Relaxed structures: V3Pd

The amount of Mo in V3Pd was varied, by putting it in place of one V atom in cells of 32, 16 and 8 atoms. In each cell the atoms and the lattice relaxed.

V3Pd (Pm-3n), relaxed in r2SCAN-L (VASP):
{"group": "Pm-3n", "cell": {"a": 4.799}, "sites": [["Pd", "2a", 0, 0, 0], ["V", "6c", 0, 0.5, 0.25]]}

Mo substituting for V in V3Pd (Pm-3n), 4.17% Mo, relaxed in r2SCAN (our DFT code):
{"group": "I-4m2", "cell": {"a": 9.584, "c": 9.574}, "sites": [["Mo", "2d", 0, 0.5, 0.75], ["Pd", "8i", 0, 0.2451, 0.8795], ["Pd", "8i", 0, 0.2489, 0.377], ["V", "2a", 0, 0, 0], ["V", "2b", 0, 0, 0.5], ["V", "2c", 0, 0.5, 0.25], ["V", "4e", 0, 0, 0.2508], ["V", "4f", 0, 0.5, 0.0022], ["V", "16j", 0.1254, 0.2515, 0.1269], ["V", "16j", 0.1257, 0.2507, 0.6266]]}

Mo substituting for V in V3Pd (Pm-3n), 4.17% Mo, relaxed in PBEsol (our DFT code):
{"group": "I-4m2", "cell": {"a": 9.519, "c": 9.517}, "sites": [["Mo", "2d", 0, 0.5, 0.75], ["Pd", "8i", 0, 0.2452, 0.879], ["Pd", "8i", 0, 0.2488, 0.3764], ["V", "2a", 0, 0, 0], ["V", "2b", 0, 0, 0.5], ["V", "2c", 0, 0.5, 0.25], ["V", "4e", 0, 0, 0.2507], ["V", "4f", 0, 0.5, 0.0027], ["V", "16j", 0.1253, 0.2516, 0.1267], ["V", "16j", 0.1256, 0.251, 0.6263]]}

Mo substituting for V in V3Pd (Pm-3n), 4.17% Mo, relaxed in r2SCAN+D3(BJ) (our DFT code):
{"group": "I-4m2", "cell": {"a": 9.526, "c": 9.517}, "sites": [["Mo", "2d", 0, 0.5, 0.75], ["Pd", "8i", 0, 0.2449, 0.8797], ["Pd", "8i", 0, 0.2487, 0.3771], ["V", "2a", 0, 0, 0], ["V", "2b", 0, 0, 0.5], ["V", "2c", 0, 0.5, 0.25], ["V", "4e", 0, 0, 0.2508], ["V", "4f", 0, 0.5, 0.0025], ["V", "16j", 0.1255, 0.2517, 0.127], ["V", "16j", 0.1257, 0.2508, 0.6267]]}

Mo substituting for V in V3Pd (Pm-3n), 4.17% Mo, relaxed in HSE06 (our DFT code):
{"group": "I-4m2", "cell": {"a": 9.529, "c": 9.538}, "sites": [["Mo", "2a", 0, 0, 0], ["Pd", "8i", 0, 0.2513, 0.3702], ["Pd", "8i", 0, 0.2543, 0.868], ["V", "2b", 0, 0, 0.5], ["V", "2c", 0, 0.5, 0.25], ["V", "2d", 0, 0.5, 0.75], ["V", "4e", 0, 0, 0.2546], ["V", "4f", 0, 0.5, 0.0004], ["V", "16j", 0.1252, 0.2494, 0.1216], ["V", "16j", 0.1257, 0.2483, 0.6214]]}

Mo substituting for V in V3Pd (Pm-3n), 8.33% Mo, relaxed in r2SCAN (our DFT code):
{"group": "I-42m", "cell": {"a": 6.788, "c": 9.597}, "sites": [["Mo", "2b", 0, 0, 0.5], ["Pd", "8i", 0.2459, 0.2459, 0.8689], ["V", "2a", 0, 0, 0], ["V", "4e", 0, 0, 0.2469], ["V", "16j", 0.1225, 0.374, 0.6219]]}

Mo substituting for V in V3Pd (Pm-3n), 8.33% Mo, relaxed in PBEsol (our DFT code):
{"group": "I-42m", "cell": {"a": 6.742, "c": 9.541}, "sites": [["Mo", "2a", 0, 0, 0], ["Pd", "8i", 0.2459, 0.2459, 0.6303], ["V", "2b", 0, 0, 0.5], ["V", "4e", 0, 0, 0.2531], ["V", "16j", 0.1225, 0.3738, 0.8779]]}

Mo substituting for V in V3Pd (Pm-3n), 8.33% Mo, relaxed in r2SCAN+D3(BJ) (our DFT code):
{"group": "I-42m", "cell": {"a": 6.748, "c": 9.541}, "sites": [["Mo", "2b", 0, 0, 0.5], ["Pd", "8i", 0.2458, 0.2458, 0.8687], ["V", "2a", 0, 0, 0], ["V", "4e", 0, 0, 0.2466], ["V", "16j", 0.1224, 0.374, 0.6217]]}

Mo substituting for V in V3Pd (Pm-3n), 8.33% Mo, relaxed in HSE06 (our DFT code):
{"group": "I-42m", "cell": {"a": 6.758, "c": 9.557}, "sites": [["Mo", "2b", 0, 0, 0.5], ["Pd", "8i", 0.2455, 0.2455, 0.8676], ["V", "2a", 0, 0, 0], ["V", "4e", 0, 0, 0.2439], ["V", "16j", 0.12, 0.373, 0.6215]]}

Mo substituting for V in V3Pd (Pm-3n), 16.7% Mo, relaxed in r2SCAN (our DFT code):
{"group": "P-4m2", "cell": {"a": 4.809, "c": 4.834}, "sites": [["Mo", "1a", 0, 0, 0], ["Pd", "2g", 0, 0.5, 0.2734], ["V", "1d", 0, 0, 0.5], ["V", "4k", 0.2511, 0.5, 0.7611]]}

Mo substituting for V in V3Pd (Pm-3n), 16.7% Mo, relaxed in PBEsol (our DFT code):
{"group": "P-4m2", "cell": {"a": 4.778, "c": 4.805}, "sites": [["Mo", "1a", 0, 0, 0], ["Pd", "2g", 0, 0.5, 0.2709], ["V", "1d", 0, 0, 0.5], ["V", "4k", 0.2512, 0.5, 0.7604]]}

Mo substituting for V in V3Pd (Pm-3n), 16.7% Mo, relaxed in r2SCAN-L (VASP):
{"group": "P-4m2", "cell": {"a": 4.829, "c": 4.856}, "sites": [["Mo", "1a", 0, 0, 0], ["Pd", "2g", 0, 0.5, 0.2724], ["V", "1d", 0, 0, 0.5], ["V", "4k", 0.2511, 0.5, 0.7606]]}

Mo substituting for V in V3Pd (Pm-3n), 16.7% Mo, relaxed in r2SCAN+D3(BJ) (our DFT code):
{"group": "P-4m2", "cell": {"a": 4.781, "c": 4.808}, "sites": [["Mo", "1a", 0, 0, 0], ["Pd", "2g", 0, 0.5, 0.2739], ["V", "1d", 0, 0, 0.5], ["V", "4k", 0.251, 0.5, 0.7613]]}

Mo substituting for V in V3Pd (Pm-3n), 16.7% Mo, relaxed in HSE06 (our DFT code):
{"group": "P-4m2", "cell": {"a": 4.78, "c": 4.833}, "sites": [["Mo", "1a", 0, 0, 0], ["Pd", "2g", 0, 0.5, 0.2794], ["V", "1d", 0, 0, 0.5], ["V", "4k", 0.2467, 0.5, 0.7654]]}
